Relaxed structures: Pb5SSe4

Biaxial strain was applied to Pb5SSe4 in the (110) plane. Positive strain is tensile. Indices refer to the conventional cell of the ordered crystal (I4/mmm). On the cubic axes of the simpler crystal in which S and Se aren't told apart, (110) is of the type {100}. The atoms and the rest of the lattice relaxed, so that the only stress is the imposed one.

Pb5SSe4 (I4/mmm), -0.75% biaxial strain in the (110) plane, relaxed in PBEsol (VASP):
{"group": "Fmmm", "cell": {"a": 6.021, "b": 6.074, "c": 30.086}, "sites": [["Pb", "4a", 0, 0, 0], ["Pb", "8i", 0, 0, 0.2003], ["Pb", "8i", 0, 0, 0.4025], ["S", "4b", 0, 0, 0.5], ["Se", "8i", 0, 0, 0.0997], ["Se", "8i", 0, 0, 0.301]]}

Pb5SSe4 (I4/mmm), -1.5% biaxial strain in the (110) plane, relaxed in PBEsol (VASP):
{"group": "Fmmm", "cell": {"a": 5.976, "b": 6.082, "c": 29.859}, "sites": [["Pb", "4a", 0, 0, 0], ["Pb", "8i", 0, 0, 0.2004], ["Pb", "8i", 0, 0, 0.4024], ["S", "4b", 0, 0, 0.5], ["Se", "8i", 0, 0, 0.0997], ["Se", "8i", 0, 0, 0.301]]}

Pb5SSe4 (I4/mmm), -2.25% biaxial strain in the (110) plane, relaxed in PBEsol (VASP):
{"group": "Fmmm", "cell": {"a": 5.93, "b": 6.088, "c": 29.632}, "sites": [["Pb", "4a", 0, 0, 0], ["Pb", "8i", 0, 0, 0.2004], ["Pb", "8i", 0, 0, 0.4025], ["S", "4b", 0, 0, 0.5], ["Se", "8i", 0, 0, 0.0998], ["Se", "8i", 0, 0, 0.3011]]}

Pb5SSe4 (I4/mmm), -2.25% biaxial strain in the (110) plane, other dimensions held, relaxed in PBEsol (VASP):
{"group": "Fmmm", "cell": {"a": 5.93, "b": 6.067, "c": 29.632}, "sites": [["Pb", "4a", 0, 0, 0], ["Pb", "8i", 0, 0, 0.2004], ["Pb", "8i", 0, 0, 0.4025], ["S", "4b", 0, 0, 0.5], ["Se", "8i", 0, 0, 0.0998], ["Se", "8i", 0, 0, 0.3011]]}
